Relaxed structures: Cu5Sb

The outermost plane of Sb on both faces of a (010) film of Cu5Sb was replaced by As, Pb or Bi. The film has 24 atoms in its cell. They relaxed, at the in-plane lattice that an earlier step gave it.

A (010) film of Cu5Sb, about 8 Å thick, relaxed in PBEsol:
24
Lattice="5.4194 0.0258 0 -2.5155 7.8432 0 0 0 18.608" pbc="T T F"
Sb 1.452 3.935 6.232
Cu 1.232 1.36 6.68
Cu 4.203 1.375 6.703
Cu -1.258 3.922 6.741
Cu -1.299 6.494 6.703
Cu 1.672 6.509 6.68
Sb 2.71 0.013 8.305
Cu 0 0 8.433
Cu 0.02 2.619 8.442
Cu 2.779 2.679 8.358
Cu 0.125 5.19 8.358
Cu 2.884 5.25 8.442
Cu 1.383 1.268 10.25
Cu 4.142 1.328 10.166
Cu -1.258 3.922 10.175
Cu -1.238 6.541 10.166
Cu 1.521 6.601 10.25
Sb 1.452 3.935 10.303
Cu 0 0 11.867
Cu -0.041 2.572 11.905
Cu 2.93 2.588 11.928
Cu -0.026 5.281 11.928
Cu 2.945 5.297 11.905
Sb 2.71 0.013 12.376

A (010) film of Cu5Sb, about 8 Å thick, relaxed in r2SCAN:
24
Lattice="5.4194 0.0258 0 -2.5155 7.8432 0 0 0 18.608" pbc="T T F"
Sb 1.452 3.935 6.179
Cu 1.23 1.366 6.66
Cu 4.21 1.364 6.682
Cu -1.258 3.922 6.706
Cu -1.306 6.505 6.682
Cu 1.674 6.503 6.66
Sb 2.71 0.013 8.297
Cu 2.784 2.682 8.342
Cu 0.119 5.187 8.342
Cu 0 0 8.426
Cu 0.012 2.626 8.432
Cu 2.891 5.243 8.432
Cu 4.149 1.322 10.176
Cu -1.258 3.922 10.182
Cu -1.245 6.547 10.176
Cu 1.377 1.265 10.266
Sb 1.452 3.935 10.311
Cu 1.527 6.604 10.266
Cu 0 0 11.902
Cu -0.049 2.584 11.926
Cu 2.932 2.581 11.948
Cu -0.028 5.288 11.948
Cu 2.953 5.285 11.926
Sb 2.71 0.013 12.429

A (010) film of Cu5Sb, about 8 Å thick, with As for the outermost Sb, relaxed in PBEsol:
24
Lattice="5.4194 0.0258 0 -2.5155 7.8432 0 0 0 19.1435" pbc="T T F"
As 1.452 3.935 6.761
Cu 4.225 1.409 6.965
Cu 1.252 1.51 6.951
Cu -1.258 3.922 7.021
Cu 1.652 6.359 6.951
Cu -1.321 6.46 6.965
Sb 2.71 0.013 8.483
Cu 0 0 8.638
Cu 0.012 2.64 8.745
Cu 2.78 2.698 8.652
Cu 0.124 5.171 8.652
Cu 2.892 5.229 8.745
Cu 4.149 1.308 10.398
Cu -1.245 6.561 10.398
Cu 1.382 1.25 10.492
Cu -1.258 3.922 10.506
Cu 1.522 6.619 10.492
Sb 1.452 3.935 10.661
Cu 0 0 12.123
Cu 2.91 2.437 12.193
Cu -0.063 2.538 12.179
Cu 2.967 5.331 12.179
Cu -0.006 5.432 12.193
As 2.71 0.013 12.383

A (010) film of Cu5Sb, about 8 Å thick, with As for the outermost Sb, relaxed in r2SCAN:
24
Lattice="5.4194 0.0258 0 -2.5155 7.8432 0 0 0 19.1435" pbc="T T F"
As 1.452 3.935 6.712
Cu 4.238 1.384 6.94
Cu 1.253 1.514 6.927
Cu 1.651 6.355 6.927
Cu -1.334 6.485 6.94
Cu -1.258 3.922 6.982
Sb 2.71 0.013 8.478
Cu 0 0 8.639
Cu 2.79 2.698 8.633
Cu 0.114 5.171 8.633
Cu 0.005 2.643 8.731
Cu 2.899 5.226 8.731
Cu 4.156 1.305 10.413
Cu -1.253 6.564 10.413
Cu 1.372 1.249 10.511
Cu -1.258 3.922 10.505
Cu 1.532 6.62 10.511
Sb 1.452 3.935 10.666
Cu 0 0 12.162
Cu 2.908 2.433 12.217
Cu -0.076 2.563 12.203
Cu 2.98 5.306 12.203
Cu -0.004 5.436 12.217
As 2.71 0.013 12.432

A (010) film of Cu5Sb, about 8 Å thick, with Pb for the outermost Sb, relaxed in PBEsol:
24
Lattice="5.4194 0.0258 0 -2.5155 7.8432 0 0 0 19.1435" pbc="T T F"
Pb 1.452 3.935 6.175
Cu 1.238 1.338 6.959
Cu 4.189 1.428 6.977
Cu -1.258 3.922 7.031
Cu -1.285 6.441 6.977
Cu 1.666 6.531 6.959
Sb 2.71 0.013 8.596
Cu 2.759 2.693 8.616
Cu 0.144 5.176 8.616
Cu 0 0 8.703
Cu 0.04 2.611 8.712
Cu 2.864 5.258 8.712
Cu 4.122 1.336 10.432
Cu -1.258 3.922 10.44
Cu -1.218 6.533 10.432
Cu 1.402 1.255 10.527
Sb 1.452 3.935 10.547
Cu 1.502 6.614 10.527
Cu 0 0 12.113
Cu -0.027 2.52 12.167
Cu 2.924 2.609 12.185
Cu -0.02 5.26 12.185
Cu 2.931 5.349 12.167
Pb 2.71 0.013 12.968

A (010) film of Cu5Sb, about 8 Å thick, with Pb for the outermost Sb, relaxed in r2SCAN:
24
Lattice="5.4194 0.0258 0 -2.5155 7.8432 0 0 0 19.1435" pbc="T T F"
Pb 1.452 3.935 6.106
Cu 1.241 1.363 6.939
Cu 1.663 6.506 6.939
Cu 4.196 1.433 6.955
Cu -1.258 3.922 6.999
Cu -1.292 6.436 6.955
Sb 2.71 0.013 8.574
Cu 2.766 2.7 8.608
Cu 0.138 5.169 8.608
Cu 0 0 8.681
Cu 0.036 2.623 8.708
Cu 2.868 5.246 8.708
Cu 4.126 1.324 10.436
Cu -1.222 6.545 10.436
Cu 1.396 1.247 10.535
Cu -1.258 3.922 10.462
Cu 1.508 6.622 10.535
Sb 1.452 3.935 10.57
Cu 0 0 12.145
Cu -0.034 2.514 12.188
Cu 2.92 2.585 12.204
Cu -0.017 5.284 12.204
Cu 2.938 5.355 12.188
Pb 2.71 0.013 13.037

A (010) film of Cu5Sb, about 8 Å thick, with Bi for the outermost Sb, relaxed in PBEsol:
24
Lattice="5.4194 0.0258 0 -2.5155 7.8432 0 0 0 19.1435" pbc="T T F"
Bi 1.452 3.935 6.319
Cu 1.214 1.308 6.958
Cu 4.189 1.393 6.98
Cu -1.258 3.922 7.038
Cu -1.285 6.476 6.98
Cu 1.69 6.561 6.958
Sb 2.71 0.013 8.592
Cu 2.761 2.676 8.622
Cu 0.143 5.193 8.622
Cu 0 0 8.724
Cu 0.027 2.609 8.709
Cu 2.877 5.26 8.709
Cu 4.135 1.338 10.434
Cu -1.258 3.922 10.419
Cu -1.231 6.531 10.434
Cu 1.401 1.271 10.521
Cu 1.503 6.598 10.521
Sb 1.452 3.935 10.551
Cu 0 0 12.105
Cu -0.027 2.554 12.163
Cu 2.947 2.639 12.186
Cu -0.043 5.23 12.186
Cu 2.931 5.315 12.163
Bi 2.71 0.013 12.824

A (010) film of Cu5Sb, about 8 Å thick, with Bi for the outermost Sb, relaxed in r2SCAN:
24
Lattice="5.4194 0.0258 0 -2.5155 7.8432 0 0 0 19.1435" pbc="T T F"
Bi 1.452 3.935 6.255
Cu 1.213 1.323 6.94
Cu 1.691 6.546 6.94
Cu 4.195 1.386 6.961
Cu -1.258 3.922 7.003
Cu -1.291 6.483 6.961
Sb 2.71 0.013 8.583
Cu 2.767 2.681 8.609
Cu 0.137 5.188 8.609
Cu 0 0 8.711
Cu 0.017 2.618 8.7
Cu 2.886 5.251 8.7
Cu 4.144 1.329 10.443
Cu -1.258 3.922 10.432
Cu -1.24 6.54 10.443
Cu 1.394 1.266 10.534
Cu 1.51 6.603 10.534
Sb 1.452 3.935 10.561
Cu 0 0 12.14
Cu -0.033 2.561 12.182
Cu 2.948 2.625 12.204
Cu -0.045 5.244 12.204
Cu 2.937 5.308 12.182
Bi 2.71 0.013 12.889
